Crystal record: SrCaRu2O6 (P42/mcm)

SrCaRu2O6 was modelled from SrRuO3 (I4/mcm) by replacing 50% of the Sr by Ca in an ordered pattern, then rearranging the Ca and Sr atoms into a pattern of space group P42/mcm.

We optimised the atoms and lattice with plane-wave PBEsol, keeping the symmetry. We then ran the hybrid HSE06 on the result.

Computing times, on virtual CPUs of a shared Intel Xeon (Granite Rapids) server
Method | k-points | One run
PBEsol | 6×6×4 | 89 s on 2 CPUs
r2SCAN | 6×6×4 | 3 min on 6 CPUs
HSE06 | 4×4×3 | 7 min on 4 CPUs
One run is the wall time to compute the 20-atom cell from scratch, at fixed geometry with those k-points, plus any analysis of its bands, orbitals and charges, which differs between methods.

A machine-learned potential finds that this structure, once disturbed, distorts and gains at least 16 meV per atom. The density of states is a broadened average over interpolated bands, and can be 20% or more from the value at the Fermi level itself. The spins were started parallel, and another order may lie lower. The k-mesh alone can make changes of about 3% in the density of states, so its trend here is hardly resolved.

data_SrCaRu2O6
_symmetry_space_group_name_H-M 'P42/mcm'
_symmetry_Int_Tables_number 132
_cell_length_a 5.429
_cell_length_b 5.429
_cell_length_c 7.847
_cell_angle_alpha 90
_cell_angle_beta 90
_cell_angle_gamma 90
loop_
_atom_site_label
_atom_site_fract_x
_atom_site_fract_y
_atom_site_fract_z
O1 0.3044 0.3044 0
O2 0.1859 0.8141 0
O3 0 0.5 0.25
Ca1 0 0 0.25
Sr1 0.5 0.5 0.25
Ru1 0 0.5 0

At 0 K, the machine-learned potential MACE-MPA-0 finds it unstable, with imaginary vibration at the zone centre (down to 130i cm⁻¹). In PBEsol another ordering, of space group I-42m, lies 6 meV/atom lower.

Property | Method and value
Formation energy (eV/atom) | PBEsol gives −1.857
Spin moment per atom (μB) | PBEsol gives 0.30, HSE06 gives 0.40
Volume per atom (Å³) | PBEsol gives 11.57
Density of states within 0.4 eV of E_F (states/eV per atom) | PBEsol gives 0.59

It has no band gap in PBEsol, and the states at the Fermi level are mainly Ru d and O p. r2SCAN in a DFT program disagrees on the density of states within 0.4 eV of E_F, giving 0.30 states/eV per atom.

A sample of this composition has been made, with a cell that fits Pnma (Nguyen et al., 2019).